Relaxed structures: Sc2Al

In Sc2Al, one Al atom in 12 was replaced by Si or Ga. All runs used one cell of 36 atoms, in which the atoms and the lattice relaxed.

Si substituting for Al in Sc2Al (P63/mmc), 1 in 12, relaxed in r2SCAN (VASP):
{"group": "P-62m", "cell": {"a": 8.449, "c": 12.293}, "sites": [["Al", "1b", 0, 0, 0.5], ["Al", "2c", "1/3", "2/3", 0], ["Al", "2d", "1/3", "2/3", 0.5], ["Al", "6i", 0, 0.3337, 0.2501], ["Sc", "2e", 0, 0, 0.2442], ["Sc", "3f", 0, 0.3295, 0], ["Sc", "3g", 0, 0.3337, 0.5], ["Sc", "4h", "1/3", "2/3", 0.2495], ["Sc", "6i", 0, 0.6674, 0.124], ["Sc", "6i", 0, 0.6677, 0.3741], ["Si", "1a", 0, 0, 0]]}

Si substituting for Al in Sc2Al (P63/mmc), 1 in 12, relaxed in PBEsol (Quantum ESPRESSO):
{"group": "P-62m", "cell": {"a": 8.374, "c": 12.118}, "sites": [["Al", "1b", 0, 0, 0.5], ["Al", "2c", "1/3", "2/3", 0], ["Al", "2d", "1/3", "2/3", 0.5], ["Al", "6i", 0, 0.3337, 0.2502], ["Sc", "2e", 0, 0, 0.2442], ["Sc", "3f", 0, 0.3297, 0], ["Sc", "3g", 0, 0.3336, 0.5], ["Sc", "4h", "1/3", "2/3", 0.2492], ["Sc", "6i", 0, 0.6675, 0.3741], ["Sc", "6i", 0, 0.6691, 0.1238], ["Si", "1a", 0, 0, 0]]}
